Computed properties of ZrW3S7Se (P3m1)

This crystal was modelled from ZrSn3S7Se (P3m1; itself made from SnS2 by substitution) by replacing Sn by W.

We optimised the atoms and lattice with plane-wave r2SCAN+rVV10 in our DFT code, keeping the symmetry. For comparison we relaxed it with rVV10 (our DFT code) and LDA (GPAW).

Computing times, on virtual CPUs of a shared AMD EPYC server
Method | k-points | One run
r2SCAN+rVV10 (our DFT code) | 9×9×1 | 34 s on 1 CPU
rVV10 (our DFT code) | 9×9×1 | 27 s on 1 CPU
LDA (GPAW) | 9×9×1 | not given
r2SCAN+rVV10+SOC (our DFT code) | 9×9×1 | 54 s on 2 CPUs
HISS (our DFT code) | 5×5×1 | 1.8 min on 1 CPU
HSE06 (VASP) | 5×5×1 | not given
One run is the wall time to compute the 12-atom cell from scratch, at fixed geometry with those k-points, plus any analysis of its bands, orbitals and charges, which differs between methods.

A machine-learned potential finds that this structure, once disturbed, distorts and gains at least 106 meV per atom. The formation energy's elemental references include the S8 molecule. The density of states is a broadened average over interpolated bands, and can be 20% or more from the value at the Fermi level itself.

The crystal is trigonal (P3m1). Its primitive cell in extended XYZ format, in Å:
12
Lattice="1.6836 2.916 0 1.6836 -2.916 0 0 0 -23.5865" pbc="T T T"
S 1.684 -0.972 -1.449
S 1.684 0.972 -4.288
S 1.684 -0.972 -7.457
S 1.684 0.972 -10.295
S 1.684 -0.972 -13.228
S 1.684 -0.972 -19.285
S 1.684 0.972 -22.101
Se 1.684 0.972 -16.172
Zr 0 0 -5.872
W 0 0 -23.571
W 0 0 -11.758
W 0 0 -17.836

At 0 K, r2SCAN+rVV10 finds no imaginary vibration at the zone centre.

Formation energy (eV/atom): r2SCAN+rVV10 gives −0.861, rVV10 gives −0.780, LDA gives −0.876
Volume per atom (Å³): r2SCAN+rVV10 gives 19.30, rVV10 gives 19.84, LDA gives 17.67
Bulk modulus (GPa): rVV10 gives 48
Density of states within 0.4 eV of E_F (states/eV per atom): r2SCAN+rVV10 gives 0.35, rVV10 gives 0.41
Shear modulus (GPa): rVV10 gives 33

It has no band gap in r2SCAN+rVV10, and the states at the Fermi level are mainly W d and S p.